Relaxed structures: CaPd3Au2

Films of CaPd3Au2 with (0001) faces were cut to different thicknesses. Each has the bulk's composition, and bare surfaces. The in-plane lattice was held at the bulk's, and all atoms relaxed.

CaPd3Au2 (R-3m), relaxed in PBEsol (VASP):
{"group": "R-3m", "cell": {"a": 5.758, "c": 21.013}, "sites": [["Au", "3a", 0, 0, 0], ["Au", "9e", 0, 0.5, 0], ["Ca", "6c", 0, 0, 0.2155], ["Pd", "18h", 0.0105, 0.5053, 0.2244]]}

The (0001) surface of CaPd3Au2 (R-3m), 7.0 Å film, relaxed in r2SCAN (VASP):
12
Lattice="5.8254 0 0 -2.9127 5.045 0 0 0 17.9538" pbc="T T F"
Ca 0 0 6.229
Pd 2.913 0.006 6.74
Pd 1.461 2.52 6.74
Pd 4.364 2.52 6.74
Au 0 1.682 8.977
Au 2.913 1.682 8.977
Au -1.456 4.204 8.977
Au 1.456 4.204 8.977
Pd 1.461 0.844 11.214
Pd 4.364 0.844 11.214
Pd 2.913 3.358 11.214
Ca 0 3.363 11.725

The (0001) surface of CaPd3Au2 (R-3m), 7.0 Å film, relaxed in PBEsol (VASP):
12
Lattice="5.7578 0 0 -2.8789 4.9864 0 0 0 17.9538" pbc="T T F"
Ca 0 0 6.232
Pd 2.879 0.004 6.76
Pd 1.443 2.491 6.76
Pd 4.315 2.491 6.76
Au 0 1.662 8.977
Au 2.879 1.662 8.977
Au -1.439 4.155 8.977
Au 1.439 4.155 8.977
Pd 1.443 0.833 11.194
Pd 4.315 0.833 11.194
Pd 2.879 3.32 11.194
Ca 0 3.324 11.722

The (0001) surface of CaPd3Au2 (R-3m), 14.0 Å film, relaxed in r2SCAN (VASP):
24
Lattice="5.8254 0 0 -2.9127 5.045 0 0 0 24.9583" pbc="T T F"
Ca 0 0 6.141
Pd 2.913 0.037 6.711
Pd 1.488 2.504 6.711
Pd 4.337 2.504 6.711
Au 0 1.662 8.904
Au -1.473 4.214 8.904
Au 1.473 4.214 8.904
Au 2.913 1.682 9.026
Pd 1.401 0.809 11.26
Pd 4.425 0.809 11.26
Pd 2.913 3.427 11.26
Ca 0 3.363 11.423
Ca 2.913 1.682 13.536
Pd 0 1.618 13.699
Pd -1.512 4.236 13.699
Pd 1.512 4.236 13.699
Au 0 3.363 15.933
Au 1.44 0.831 16.054
Au 4.386 0.831 16.054
Au 2.913 3.383 16.054
Pd -1.424 2.541 18.248
Pd 1.424 2.541 18.248
Pd 0 5.008 18.248
Ca 0 0 18.818

The (0001) surface of CaPd3Au2 (R-3m), 14.0 Å film, relaxed in PBEsol (VASP):
24
Lattice="5.7578 0 0 -2.8789 4.9864 0 0 0 24.9583" pbc="T T F"
Ca 0 0 6.184
Pd 2.879 0.031 6.769
Pd 1.466 2.478 6.769
Pd 4.292 2.478 6.769
Au 0 1.643 8.944
Au -1.456 4.165 8.944
Au 1.456 4.165 8.944
Au 2.879 1.662 9.055
Pd 1.388 0.801 11.273
Pd 4.37 0.801 11.273
Pd 2.879 3.384 11.273
Ca 0 3.324 11.424
Ca 2.879 1.662 13.534
Pd 0 1.603 13.685
Pd -1.491 4.185 13.685
Pd 1.491 4.185 13.685
Au 0 3.324 15.903
Au 1.423 0.821 16.014
Au 4.335 0.821 16.014
Au 2.879 3.343 16.014
Pd -1.413 2.509 18.189
Pd 1.413 2.509 18.189
Pd 0 4.956 18.189
Ca 0 0 18.774

The (0001) surface of CaPd3Au2 (R-3m), 21.0 Å film, relaxed in r2SCAN (VASP):
36
Lattice="5.8254 0 0 -2.9127 5.045 0 0 0 31.9629" pbc="T T F"
Ca 0 0 6.108
Pd 2.913 0.037 6.68
Pd 1.489 2.504 6.68
Pd 4.337 2.504 6.68
Au 0 1.662 8.869
Au -1.473 4.214 8.869
Au 1.473 4.214 8.869
Au 2.913 1.682 8.995
Pd 1.394 0.805 11.222
Pd 4.431 0.805 11.222
Pd 2.913 3.435 11.222
Ca 0 3.363 11.379
Ca 2.913 1.682 13.463
Pd 0 1.63 13.668
Pd -1.501 4.23 13.668
Pd 1.501 4.23 13.668
Au 1.456 0.841 15.981
Au 4.369 0.841 15.981
Au 0 3.363 15.981
Au 2.913 3.363 15.981
Pd 2.913 0.052 18.295
Pd 1.501 2.497 18.295
Pd 4.324 2.497 18.295
Ca 0 0 18.5
Ca 0 3.363 20.583
Pd 1.519 0.877 20.74
Pd 4.307 0.877 20.74
Pd 2.913 3.291 20.74
Au 0 0 22.968
Au 2.913 0.019 23.094
Au 1.473 2.513 23.094
Au 4.352 2.513 23.094
Pd 0 1.644 25.282
Pd -1.489 4.223 25.282
Pd 1.489 4.223 25.282
Ca 2.913 1.682 25.855

The (0001) surface of CaPd3Au2 (R-3m), 21.0 Å film, relaxed in PBEsol (VASP):
36
Lattice="5.7578 0 0 -2.8789 4.9864 0 0 0 31.9629" pbc="T T F"
Ca 0 0 6.193
Pd 2.879 0.031 6.774
Pd 1.466 2.478 6.774
Pd 4.292 2.478 6.774
Au 0 1.644 8.948
Au -1.456 4.165 8.948
Au 1.456 4.165 8.948
Au 2.879 1.662 9.063
Pd 1.381 0.797 11.277
Pd 4.377 0.797 11.277
Pd 2.879 3.392 11.277
Ca 0 3.324 11.425
Ca 2.879 1.662 13.499
Pd 0 1.613 13.693
Pd -1.482 4.18 13.693
Pd 1.482 4.18 13.693
Au 1.439 0.831 15.981
Au 4.318 0.831 15.981
Au 0 3.324 15.981
Au 2.879 3.324 15.981
Pd 2.879 0.049 18.27
Pd 1.482 2.469 18.27
Pd 4.276 2.469 18.27
Ca 0 0 18.463
Ca 0 3.324 20.538
Pd 1.498 0.865 20.686
Pd 4.26 0.865 20.686
Pd 2.879 3.257 20.686
Au 0 0 22.9
Au 2.879 0.019 23.015
Au 1.456 2.484 23.015
Au 4.302 2.484 23.015
Pd 0 1.631 25.188
Pd -1.466 4.171 25.188
Pd 1.466 4.171 25.188
Ca 2.879 1.662 25.77
